Trigonal Nb4IrRhAl6 from first principles

This crystal was built from Nb2IrAl3 (P63/mmc) by replacing 50% of the Ir by Rh in an ordered pattern.

Structure relaxed by r2SCAN in the program VASP. Also run on that structure: the hybrid HSE06 (VASP). Relaxed separately: PBEsol (VASP) and the machine-learned potential PET-OMat-S.

Computing times, on virtual CPUs of a shared Intel Xeon server
Method | k-points | One run
r2SCAN (VASP) | 8×8×4 | not given
r2SCAN (GPAW) | 8×8×4 | 12 min on 8 CPUs
PBEsol (VASP) | 8×8×4 | not given
MS-B86bl (VASP) | 8×8×4 | not given
SCAN (VASP) | 8×8×4 | not given
HSE06 (VASP) | 8×8×4 | not given
PET-OMat-S | n/a | under 1 s on 1 CPU
One run is the wall time to compute the 12-atom cell from scratch, at fixed geometry with those k-points, plus any analysis of its bands, orbitals and charges, which differs between methods. HSE06 (VASP) takes its exact exchange from every second k-point along each axis.

HSE06 tends to make a metal's bands too wide and its moments too large, so a GGA is often nearer to measurement. The density of states is a broadened average over interpolated bands, and can be 20% or more from the value at the Fermi level itself.

Trigonal, P-3m1 (No. 164), with a = 5.186 Å, c = 7.934 Å
Al 6i (0.3387, 0.1694, 0.248)
Nb 2d (1/3, 2/3, 0.073), 2d (1/3, 2/3, 0.428)
Rh 1a (0, 0, 0)
Ir 1b (0, 0, 1/2)

Method | Formation energy (eV/atom) | Volume per atom (Å³) | Bulk modulus (GPa) | Density of states within 0.4 eV of E_F (states/eV per atom)
r2SCAN | −0.701 | 15.40 | n/a | 0.53
HSE06 | n/a | n/a | n/a | 0.42
PBEsol | −0.611 | 15.23 | n/a | 0.55
PET-OMat-S | −0.605 | 15.72 | 156 | n/a

It has no band gap in r2SCAN. It has none in HSE06 either.

At 0 K, PET-OMat-S finds no imaginary vibration in a supercell of 48 atoms.